MnHfBr6 (R-3)

This crystal was modelled from MnPtF6 (R-3) by replacing F by Br, then replacing Pt by Hf.

The DFT code relaxed the cell in r2SCAN, with the DFT code's soft PAW datasets, plane waves to 500 eV, Gaussian smearing of 0.1 eV. A copy was also relaxed with the hybrid HSE06 and PBEsol.

Computing times, on virtual CPUs of a shared AMD EPYC server
Method | k-points | One run
r2SCAN | 6×6×6 | 2.8 min on 2 CPUs
PBEsol | 6×6×6 | 95 s on 2 CPUs
HSE06 | 6×6×6 | 85 s on 16 CPUs
HISS | 6×6×6 | 2.1 min on 16 CPUs
PBEsol+DMFT (w2dynamics) | 6×6×6 | not given
One run is the wall time to compute the 16-atom cell from scratch, at fixed geometry with those k-points, plus any analysis of its bands, orbitals and charges, which differs between methods. DMFT's k-points and times are for primitive cells, which can have fewer atoms, and one run covers its bands and all the iterations of its loop.

The formation energy's elemental references include the Br2 molecule and antiferromagnetic fcc Mn. Bulk MnHfBr6 was computed with one antiparallel order, which can lower its symmetry. At its relaxed geometry under PBEsol, the parallel order ends within 15 meV per magnetic atom, so the true order is left open.

The crystal is trigonal (R-3). Its 16-atom cell in extended XYZ format, in Å:
16
Lattice="-3.3251 0 -5.7592 6.6502 0 0 3.3251 -12.0806 1.9197" pbc="T T T"
Br 4.503 -7.566 -0.042
Br 2.147 -10.555 0.042
Br 4.362 -7.566 -3.879
Br 5.613 -10.555 -1.88
Br 1.11 -7.566 -1.838
Br 2.215 -10.555 -3.921
Br 4.503 -1.526 -3.882
Br 2.147 -4.514 -3.797
Br 1.037 -1.526 -1.959
Br 2.288 -4.514 0.039
Br 4.435 -1.526 0.082
Br 5.54 -4.514 -2.001
Mn 0 0 0
Mn 3.325 -6.04 -1.92
Hf 6.65 -9.06 0
Hf 0 -3.02 -3.839

At 0 K, r2SCAN finds no imaginary vibration at the zone centre.

Method | Band gap (eV) | Formation energy (eV/atom) | Volume per atom (Å³) | Harmonic-mean electron mass (m_e)
r2SCAN | 2.82 | −1.549 | 28.92 | 1.549
HSE06 | 3.79 | −1.461 | 29.71 | 1.033
PBEsol | 1.91 | −1.243 | 27.56 | n/a

In r2SCAN the valence edge is mainly Br p and Mn d. Dynamical mean-field theory (PBEsol+DMFT in w2dynamics; U = 6.8 eV and J = 0.76 eV on Mn d; a static U of 3 eV on Br p) describes the paramagnet at 600 K. Such results depend on U and J, and a gap is typically 0.6 eV off. The paramagnet is an insulator, whose states are 18% Mn d just below the gap and 1% just above. It has a gap of about 2.9 eV and unscreened d moments of up to 4.9 μB.